Relaxed structures: Cd4ZnSTe4

In Cd4ZnSTe4, every Zn atom was replaced by Mg or Hg. Each began in the structure of Cd4ZnSTe4, and the atoms and the lattice relaxed within its symmetry.

Cd4ZnSTe4 (R3m), relaxed in N12 (VASP):
{"group": "R3m", "cell": {"a": 4.451, "c": 54.674}, "sites": [["Cd", "3a", 0, 0, 0.2025], ["Cd", "3a", 0, 0, 0.4021], ["Cd", "3a", 0, 0, 0.594], ["Cd", "3a", 0, 0, 0.9979], ["S", "3a", 0, 0, 0.5478], ["Te", "3a", 0, 0, 0.1508], ["Te", "3a", 0, 0, 0.3508], ["Te", "3a", 0, 0, 0.7546], ["Te", "3a", 0, 0, 0.9467], ["Zn", "3a", 0, 0, 0.8028]]}

Cd4ZnSTe4 (R3m), relaxed in PBEsol+D3 (SIESTA):
{"group": "R3m", "cell": {"a": 4.418, "c": 54.274}, "sites": [["Cd", "3a", 0, 0, 0.2032], ["Cd", "3a", 0, 0, 0.4018], ["Cd", "3a", 0, 0, 0.5936], ["Cd", "3a", 0, 0, 0.9977], ["S", "3a", 0, 0, 0.5474], ["Te", "3a", 0, 0, 0.1514], ["Te", "3a", 0, 0, 0.3506], ["Te", "3a", 0, 0, 0.7546], ["Te", "3a", 0, 0, 0.9465], ["Zn", "3a", 0, 0, 0.8033]]}

Cd4MgSTe4 (R3m), relaxed in N12 (VASP):
{"group": "R3m", "cell": {"a": 4.501, "c": 55.127}, "sites": [["Cd", "3a", 0, 0, 0.2041], ["Cd", "3a", 0, 0, 0.4004], ["Cd", "3a", 0, 0, 0.5948], ["Cd", "3a", 0, 0, 0.9976], ["Mg", "3a", 0, 0, 0.8028], ["S", "3a", 0, 0, 0.549], ["Te", "3a", 0, 0, 0.1529], ["Te", "3a", 0, 0, 0.3494], ["Te", "3a", 0, 0, 0.7524], ["Te", "3a", 0, 0, 0.9466]]}

Cd4HgSTe4 (R3m), relaxed in N12 (VASP):
{"group": "R3m", "cell": {"a": 4.525, "c": 55.348}, "sites": [["Cd", "3a", 0, 0, 0.0025], ["Cd", "3a", 0, 0, 0.4048], ["Cd", "3a", 0, 0, 0.6003], ["Cd", "3a", 0, 0, 0.7949], ["Hg", "3a", 0, 0, 0.1979], ["S", "3a", 0, 0, 0.4504], ["Te", "3a", 0, 0, 0.0532], ["Te", "3a", 0, 0, 0.2489], ["Te", "3a", 0, 0, 0.6511], ["Te", "3a", 0, 0, 0.846]]}

Cd4HgSTe4 (R3m), relaxed in PBEsol+D3 (SIESTA):
{"group": "R3m", "cell": {"a": 4.482, "c": 54.885}, "sites": [["Cd", "3a", 0, 0, 0.2059], ["Cd", "3a", 0, 0, 0.3996], ["Cd", "3a", 0, 0, 0.5947], ["Cd", "3a", 0, 0, 0.9971], ["Hg", "3a", 0, 0, 0.8024], ["S", "3a", 0, 0, 0.5489], ["Te", "3a", 0, 0, 0.1547], ["Te", "3a", 0, 0, 0.3488], ["Te", "3a", 0, 0, 0.7514], ["Te", "3a", 0, 0, 0.9464]]}
